Computed properties of In5Ga2P3Bi4 (R3m)

This crystal was modelled from In5Ga2P3Sb4 (R3m; itself made from InSb by substitution) by replacing Sb by Bi.

Method
r2SCAN: meta-GGA DFT, gave the structure
HSE06: hybrid DFT, relaxed for itself
PBEsol: plane-wave DFT, relaxed for itself

Computing times, on virtual CPUs of a shared AMD EPYC server
Method | k-points | One run
r2SCAN | 8×8×8 | 2.5 min on 4 CPUs
PBEsol | 8×8×8 | 2.7 min on 2 CPUs
HSE06 | 8×8×8 | 3.5 min on 16 CPUs
One run is the wall time to compute the 14-atom cell from scratch, at fixed geometry with those k-points, plus any analysis of its bands, orbitals and charges, which differs between methods.

A machine-learned potential finds that this structure, once disturbed, distorts and gains at least 57 meV per atom. The formation energy's elemental references include orthorhombic P. HSE06 tends to make a metal's bands too wide and its moments too large, so a GGA is often nearer to measurement. The density of states is a broadened average over interpolated bands, and can be 20% or more from the value at the Fermi level itself.

Structure
The crystal is trigonal (R3m). Its primitive cell in extended XYZ format, in Å:
14
Lattice="4.4135 0 0 -2.2067 -3.8222 0 0 2.5481 -25.7902" pbc="T T T"
P 2.207 -1.274 -6.575
P 0 -2.548 -9.902
P 0 0 -25.258
Ga 0 0 -0.03
Ga 0 0 -10.437
In 2.207 -1.274 -4.031
In 0 -2.548 -7.326
In 2.207 -1.274 -14.437
In 2.207 1.274 -18.579
In 0 0 -22.715
Bi 0 0 -2.785
Bi 0 0 -13.216
Bi 2.207 -1.274 -17.336
Bi 2.207 1.274 -21.457

Properties
Property | Method and value
Formation energy (eV/atom) | r2SCAN gives −0.047, HSE06 gives −0.031, PBEsol gives 0.064
Volume per atom (Å³) | r2SCAN gives 31.08, HSE06 gives 30.99, PBEsol gives 30.55
Bulk modulus (GPa) | PBEsol gives 44
Density of states within 0.4 eV of E_F (states/eV per atom) | r2SCAN gives 0.16, HSE06 gives 0.12, PBEsol gives 0.21
Shear modulus (GPa) | PBEsol gives 15

It has no band gap in r2SCAN. It has none in HSE06 either.

Stability
At 0 K, PBEsol finds no imaginary vibration at the zone centre.